Orthorhombic K2YV5O15 from first principles

The starting structure is that of K2YNb5O15 (Cmmm), with Nb replaced by V.

Method
VASP relaxed the atoms and the lattice in PBE+U, with PBE PAW potentials (O, K_sv, V_pv, Y_sv), a 520 eV cutoff, Gaussian smearing of 0.05 eV, U = 3.25 eV on V d and 3×3×6 k-points along the computed cell's own vectors. r2SCAN was run once at that geometry, with no U, from the same starting spins. The spins are collinear and spin–orbit coupling is left out, so no moment has an orbital part. An atom's moment is the part within a sphere round it, so the atoms' moments needn't add up to the cell's.

Computing times, on virtual CPUs of a shared Intel Xeon server
Method | k-points | Work | Runs | Total CPU time
PBE+U (VASP) | 3×3×6 | 1 cell of 23 atoms, relaxed | 4 | 2 h
r2SCAN (VASP) | 3×3×6 | 1 cell of 23 atoms, fixed geometry | 1 | 65 min
A total includes any relaxation, mostly from another method's geometry, and further runs for band edges, spin states, other properties or references, whose cells and meshes can differ.

A machine-learned potential finds that the relaxed structure, once disturbed, distorts and gains about 46 meV per atom or more. The PBE+U formation energy is against the pure elements, each relaxed by the same method but with no U on V. It includes the fitted corrections of Wang et al. (2021) that the Materials Project uses: −0.687 eV for each O and −1.700 eV for each V. In a test on known compounds, such values lay typically 0.05 eV per atom from measured enthalpies, and over 0.18 in one case of ten. It doesn't show whether the crystal is stable against other compounds.

Structure
The crystal is orthorhombic (Cmmm). Its 23-atom cell in extended XYZ format, in Å:
23
Lattice="4.9398 -7.3445 0 4.9398 7.3445 0 0 0 3.7768" pbc="T T T"
O 1.349 0 1.888
O 4.94 5.091 1.888
O 3.614 1.338 1.888
O 4.94 -5.091 1.888
O 8.53 0 1.888
O 1.719 -1.798 0
O 8.16 1.798 0
O 6.265 1.338 1.888
O 1.719 1.798 0
O 2.47 -3.672 1.888
O 3.614 -1.338 1.888
O 8.16 -1.798 0
O 4.94 0 0
O 6.265 -1.338 1.888
O 2.47 3.672 1.888
K 4.94 3.008 0
K 4.94 -3.008 0
V 1.905 -1.903 1.888
V 1.905 1.903 1.888
V 7.974 1.903 1.888
V 7.974 -1.903 1.888
V 4.94 0 1.888
Y 0 0 0

Spin moments in μB, in the same order of atoms:
PBE+U: 0.00 0.00 0.00 0.00 0.00 0.00 0.00 0.00 0.00 0.00 0.00 0.00 0.00 0.00 0.00 0.00 0.00 0.00 0.00 0.00 0.00 0.00 0.00
r2SCAN: 0.00 0.00 0.00 0.00 0.00 0.00 0.00 0.00 0.00 0.00 0.00 0.00 0.00 0.00 0.00 0.00 0.00 0.00 0.00 0.00 0.00 0.00 0.00

Results
Property | Method and value
Net spin moment of the 23-atom cell | PBE+U gives 0.00 μB, r2SCAN gives 0.00 μB
Formation energy | PBE+U gives −2.469 eV/atom
Volume | PBE+U gives 11.91 Å³ per atom

In PBE+U the state given has no atom with a moment of 0.1 μB or more, and a gap at the computed k-points. Its spins started with sizes of 3 μB on V. The crystal was first relaxed from a start with parallel spins, and two other patterns of signs were then tried at that geometry. Both ended with much the same moments as the first. An order that wasn't tried may lie lower. The relaxation kept the symmetry of the atoms and their starting spins. Any distortions of under 0.02 Å were then averaged out.